Sr3PbTe4 (P4/mmm)

The starting structure is a calculated one, made by putting other elements into a structure from the Materials Project or the Crystallography Open Database and relaxing it with the learned potential PET-OMat.

HSE06: hybrid DFT (our DFT code), gave the structure
r2SCAN: meta-GGA DFT (our DFT code), relaxed for itself
PET-OMAD-S: machine-learned potential, relaxed for itself
r2SCAN+rVV10: meta-GGA DFT (our DFT code), relaxed for itself

Computing times, on virtual CPUs of a shared AMD EPYC server
Method | k-points | One run
HSE06 (our DFT code) | 6×6×2 | 57 s on 4 CPUs
r2SCAN (our DFT code) | 6×6×2 | 54 s on 1 CPU
r2SCAN+rVV10 (our DFT code) | 6×6×2 | 34 s on 1 CPU
N12-SX (VASP) | 3×3×1 | not given
PET-OMAD-S | n/a | under 1 s on 1 CPU
One run is the wall time to compute the 8-atom cell from scratch, at fixed geometry with those k-points, plus any analysis of its bands, orbitals and charges, which differs between methods.

Spin-orbit coupling is left out of the properties listed below, though the crystal holds Pb and Te.

data_Sr3PbTe4
_symmetry_space_group_name_H-M 'P4/mmm'
_symmetry_Int_Tables_number 123
_cell_length_a 4.7
_cell_length_b 4.7
_cell_length_c 13.34
_cell_angle_alpha 90
_cell_angle_beta 90
_cell_angle_gamma 90
loop_
_atom_site_label
_atom_site_fract_x
_atom_site_fract_y
_atom_site_fract_z
Sr1 0 0 0
Sr2 0.5 0.5 0.2519
Te1 0.5 0.5 0
Te2 0.5 0.5 0.5
Te3 0 0 0.2526
Pb1 0 0 0.5

Sr has 6 Te at 3.31 to 3.37 Å.

At 0 K, PBEsol in our DFT code finds no imaginary vibration at the zone centre, though PBEsol in the program VASP finds a vibration that is very soft or unstable.

Property | HSE06 | r2SCAN | PET-OMAD-S | r2SCAN+rVV10
Band gap (eV) | 1.85 | 1.69 | n/a | 1.66
Formation energy (eV/atom) | −1.579 | −1.655 | −1.391 | −1.648
Volume per atom (Å³) | 36.84 | 37.06 | 35.47 | 36.38
Bulk modulus (GPa) | n/a | n/a | 34 | n/a
Harmonic-mean electron mass (m_e) | n/a | 0.184 | n/a | 0.179
Harmonic-mean hole mass (m_e) | n/a | 0.24 | n/a | 0.23
Shear modulus (GPa) | n/a | n/a | 20 | n/a

In HSE06 the gap is direct.